Zr3MnO (Pm-3m)

Zr3MnO was modelled from Zr3TiO (Pm-3m) by replacing Ti by Mn.

Structure relaxed by r2SCAN in our DFT code. Also run on that structure: AM05+SOC (VASP). Relaxed separately: the hybrid HSE06 (our DFT code) and PBEsol (VASP).

Computing times, on virtual CPUs of a shared AMD EPYC server
Method | k-points | One run
r2SCAN (our DFT code) | 8×8×8 | 36 s on 1 CPU
PBEsol (VASP) | 8×8×8 | not given
AM05+SOC (VASP) | 8×8×8 | not given
rSCAN (VASP) | 8×8×8 | not given
SCAN+rVV10 (VASP) | 8×8×8 | not given
HSE06 (our DFT code) | 7×7×7 | 46 s on 6 CPUs
HISS (our DFT code) | 7×7×7 | 43 s on 6 CPUs
HSE06 (VASP) | 8×8×8 | not given
PBEsol+DMFT (w2dynamics) | 14×14×14 | not given
One run is the wall time to compute the 5-atom cell from scratch, at fixed geometry with those k-points, plus any analysis of its bands, orbitals and charges, which differs between methods. HSE06 (VASP) takes its exact exchange from every second k-point along each axis. DMFT's k-points and times are for primitive cells, which can have fewer atoms, and one run covers its bands and all the iterations of its loop.

r2SCAN tends to overstate a metal's moments. The formation energy's elemental references include antiferromagnetic fcc Mn. HSE06 tends to make a metal's bands too wide and its moments too large, so a GGA is often nearer to measurement. The density of states is a broadened average over interpolated bands, and can be 20% or more from the value at the Fermi level itself. Bulk Zr3MnO was computed with parallel spins. At its relaxed geometry under PBEsol, the lower of two antiparallel starts ends about 35 meV per magnetic atom higher, and no other order was tried. That test may not hold for r2SCAN, which finds much larger moments.

The crystal is cubic (Pm-3m). Its primitive cell in fractional coordinates:
a, b, c = 4.449, 4.449, 4.449 Å; α, β, γ = 90°, 90°, 90°
O 0.5 0.5 0.5
Mn 0 0 0
Zr 0 0.5 0.5
Zr 0.5 0 0.5
Zr 0.5 0.5 0

Property | r2SCAN | HSE06 | PBEsol | AM05+SOC
Formation energy (eV/atom) | −1.155 | −1.087 | −1.039 | n/a
Spin moment per atom (μB) | 0.56 | 0.64 | 0.52 | 0.57
Volume per atom (Å³) | 17.61 | 17.64 | 16.82 | n/a
Bulk modulus (GPa) | n/a | 137 | n/a | n/a
Density of states at E_F (states/eV per atom) | 0.71 | 0.51 | 0.86 | 0.92
Shear modulus (GPa) | n/a | 65 | n/a | n/a

It has no band gap in r2SCAN, and the states at the Fermi level are mainly Zr d. It has none in HSE06 or HISS either. Dynamical mean-field theory (PBEsol+DMFT in w2dynamics; U = 6.8 eV and J = 0.76 eV on Mn d; a static U of 8 eV on O p) describes the paramagnet at 600 K. Such results depend on U and J, and some true Mott insulators stay metals. The paramagnet is a bad metal, in which d electrons of Mn scatter too strongly to form quasiparticles, so it has no mass enhancement. It has unscreened d moments of up to 3.6 μB.

At 0 K, r2SCAN finds no imaginary vibration at the zone centre, though the machine-learned potential PET-OMat-S finds a vibration that is very soft or unstable.